Relaxed structures: SnSi5C4Ge2

Biaxial strain was applied to SnSi5C4Ge2 in the (10-10) plane. Positive strain is tensile. Indices refer to the conventional cell of the ordered crystal (P3m1). The atoms and the rest of the lattice relaxed, so that the only stress is the imposed one.

SnSi5C4Ge2 (P3m1), +0.5% biaxial strain in the (10-10) plane, relaxed in PBE:
{"group": "Cm", "cell": {"a": 5.907, "b": 3.437, "c": 17.452, "beta": 90.04}, "sites": [["C", "2a", 0.0015, 0, 0.6023], ["C", "2a", 0.1673, 0.5, 0.4596], ["C", "2a", 0.333, 0, 0.3181], ["C", "2a", 0.3334, 0, 0.9441], ["Ge", "2a", 0.1677, 0.5, 0.7716], ["Ge", "2a", 0.4973, 0.5, 0.1438], ["Si", "2a", 0.0009, 0, 0.492], ["Si", "2a", 0.1665, 0.5, 0.3507], ["Si", "2a", 0.168, 0.5, 0.6336], ["Si", "2a", 0.3321, 0, 0.2091], ["Si", "2a", 0.3332, 0, 0.8367], ["Sn", "2a", 0.4991, 0.5, 0.9921]]}

SnSi5C4Ge2 (P3m1), +1% biaxial strain in the (10-10) plane, relaxed in PBE:
{"group": "Cm", "cell": {"a": 5.891, "b": 3.454, "c": 17.539, "beta": 90.08}, "sites": [["C", "2a", 0.1665, 0.5, 0.056], ["C", "2a", 0.1673, 0.5, 0.6819], ["C", "2a", 0.3321, 0, 0.5405], ["C", "2a", 0.4971, 0.5, 0.3979], ["Ge", "2a", 0.0052, 0, 0.856], ["Ge", "2a", 0.3312, 0, 0.2284], ["Si", "2a", 0.167, 0.5, 0.1631], ["Si", "2a", 0.1689, 0.5, 0.7908], ["Si", "2a", 0.3307, 0, 0.3665], ["Si", "2a", 0.3337, 0, 0.6492], ["Si", "2a", 0.4983, 0.5, 0.508], ["Sn", "2a", 0.0019, 0, 0.0079]]}

SnSi5C4Ge2 (P3m1), +1.5% biaxial strain in the (10-10) plane, relaxed in PBE:
{"group": "Cm", "cell": {"a": 5.874, "b": 3.471, "c": 17.626, "beta": 90.13}, "sites": [["C", "2a", 0.1665, 0.5, 0.0562], ["C", "2a", 0.1677, 0.5, 0.6819], ["C", "2a", 0.3316, 0, 0.5406], ["C", "2a", 0.4957, 0.5, 0.3982], ["Ge", "2a", 0.0077, 0, 0.8557], ["Ge", "2a", 0.3301, 0, 0.2284], ["Si", "2a", 0.1671, 0.5, 0.163], ["Si", "2a", 0.1699, 0.5, 0.7906], ["Si", "2a", 0.3295, 0, 0.3667], ["Si", "2a", 0.334, 0, 0.649], ["Si", "2a", 0.4976, 0.5, 0.508], ["Sn", "2a", 0.0028, 0, 0.0079]]}

SnSi5C4Ge2 (P3m1), +1.5% biaxial strain in the (10-10) plane, other dimensions held, relaxed in PBE:
{"group": "Cm", "cell": {"a": 5.923, "b": 3.471, "c": 17.626, "beta": 90.0}, "sites": [["C", "2a", 0.1669, 0.5, 0.318], ["C", "2a", 0.167, 0.5, 0.9438], ["C", "2a", 0.3322, 0, 0.4594], ["C", "2a", 0.4978, 0.5, 0.602], ["Ge", "2a", 0.0037, 0, 0.1444], ["Ge", "2a", 0.3315, 0, 0.7719], ["Si", "2a", 0.1673, 0.5, 0.8368], ["Si", "2a", 0.1678, 0.5, 0.2092], ["Si", "2a", 0.3314, 0, 0.6335], ["Si", "2a", 0.3335, 0, 0.351], ["Si", "2a", 0.4987, 0.5, 0.4921], ["Sn", "2a", 0.0023, 0, 0.9917]]}
